Crystal record: In3Al2N4As (R3m)

The starting structure is that of InN (F-43m), with 2/5 of the In replaced by Al and 1/5 of the N replaced by As in one ordered arrangement.

How was it computed?
The geometry is from r2SCAN (our DFT code, 500 eV cutoff) under symmetry constraints. Values from PBEsol (our DFT code) and the machine-learned potential PET-MAD-S 1.6 follow a separate relaxation.

Computing times, on virtual CPUs of a shared AMD EPYC server
Method | k-points | One run
r2SCAN (our DFT code) | 10×10×10 | 2.1 min on 2 CPUs
r2SCAN (VASP) | 10×10×10 | not given
PBEsol (our DFT code) | 10×10×10 | 1.8 min on 1 CPU
SCAN+rVV10 (VASP) | 10×10×10 | not given
r2SCAN+SOC (our DFT code) | 10×10×10 | 2.2 min on 4 CPUs
HSE06 (our DFT code) | 10×10×10 | 88 s on 16 CPUs
HSEsol (our DFT code) | 10×10×10 | 83 s on 16 CPUs
PET-MAD-S 1.6 | n/a | under 1 s on 1 CPU
One run is the wall time to compute the 10-atom cell from scratch, at fixed geometry with those k-points, plus any analysis of its bands, orbitals and charges, which differs between methods.

The hardness isn't simulated, but is estimated as 0.151 times the shear modulus, by Teter's empirical rule. In tests on known covalent crystals, that was typically within 20% of the measured hardness, and at times 50% off. It leaves out the hardening of real samples by alloying, dopants and other defects.

Where are the atoms?
Trigonal, R3m (No. 160, hexagonal axes), with a = 3.519 Å, c = 43.774 Å
N 3a (0, 0, 0.0401), 3a (0, 0, 0.8521), 3a (0, 0, 0.2520), 3a (0, 0, 0.6527)
Al 3a (0, 0, 0.9975), 3a (0, 0, 0.8098)
As 3a (0, 0, 0.4500)
In 3a (0, 0, 0.3903), 3a (0, 0, 0.2031), 3a (0, 0, 0.6025)

What does the calculation predict?
Property | Method and value
Formation energy (eV/atom) | r2SCAN gives −0.386, PBEsol gives −0.275, PET-MAD-S 1.6 gives −0.411
Volume per atom (Å³) | r2SCAN gives 15.65, PBEsol gives 15.56, PET-MAD-S 1.6 gives 15.57
Bulk modulus (GPa) | PBEsol gives 123, PET-MAD-S 1.6 gives 126
Vickers hardness estimate (GPa) | PBEsol gives 6.5, PET-MAD-S 1.6 gives 7.1

It has no band gap in r2SCAN. It has none in HSE06 or HSEsol either.

What is known of its stability?
At 0 K, PBEsol finds no imaginary vibration at the zone centre.